BaPtSnSi2 (I4mm)

BaPtSnSi2 was derived from BaPtSn3 (I4mm) by replacing 66.7% of the Sn by Si in an ordered pattern.

r2SCAN: meta-GGA DFT (our DFT code), gave the structure
HSE06: hybrid DFT (our DFT code), relaxed for itself
PBEsol: plane-wave DFT (our DFT code), relaxed for itself
SevenNet-0: machine-learned potential, relaxed for itself

Computing times, on virtual CPUs of a shared AMD EPYC server
Method | k-points | One run
r2SCAN (our DFT code) | 9×9×9 | 65 s on 1 CPU
PBEsol (our DFT code) | 9×9×9 | 42 s on 1 CPU
r2SCAN+SOC (our DFT code) | 9×9×9 | 2.3 min on 1 CPU
mBEEF (VASP) | 9×9×9 | not given
HSE06 (our DFT code) | 7×7×7 | 61 s on 4 CPUs
HSE12s (our DFT code) | 7×7×7 | 57 s on 4 CPUs
SevenNet-0 | n/a | under 1 s on 1 CPU
One run is the wall time to compute the 5-atom cell from scratch, at fixed geometry with those k-points, plus any analysis of its bands, orbitals and charges, which differs between methods.

HSE06 tends to make a metal's bands too wide and its moments too large, so a GGA is often nearer to measurement. The density of states is a broadened average over interpolated bands, and can be 20% or more from the value at the Fermi level itself.

data_BaPtSnSi2
_symmetry_space_group_name_H-M 'I4mm'
_symmetry_Int_Tables_number 107
_cell_length_a 4.6
_cell_length_b 4.6
_cell_length_c 10.524
_cell_angle_alpha 90
_cell_angle_beta 90
_cell_angle_gamma 90
loop_
_atom_site_label
_atom_site_fract_x
_atom_site_fract_y
_atom_site_fract_z
Sn1 0 0 0.4004
Si1 0 0.5 0.2505
Ba1 0 0 0.0046
Pt1 0 0 0.6651

Formation energy (eV/atom): r2SCAN gives −0.633, HSE06 gives −0.642, PBEsol gives −0.673, SevenNet-0 gives −0.607
Volume per atom (Å³): r2SCAN gives 22.27, HSE06 gives 22.00, PBEsol gives 21.65, SevenNet-0 gives 23.27
Bulk modulus (GPa): HSE06 gives 88, PBEsol gives 90, SevenNet-0 gives 62
Density of states within 0.4 eV of E_F (states/eV per atom): r2SCAN gives 0.32, HSE06 gives 0.29, PBEsol gives 0.33
Shear modulus (GPa): PBEsol gives 46, SevenNet-0 gives 18
Debye temperature from elasticity (K): PBEsol gives 289, SevenNet-0 gives 183

It has no band gap in r2SCAN, and the states at the Fermi level are mainly Si p and Sn p. It has none in HSE06 or HSE12s either.

At 0 K, r2SCAN finds no imaginary vibration at the zone centre. Its r2SCAN energy of mixing from BaPtSn3 and BaPtSi3 in the I4mm structure is +42 meV/atom.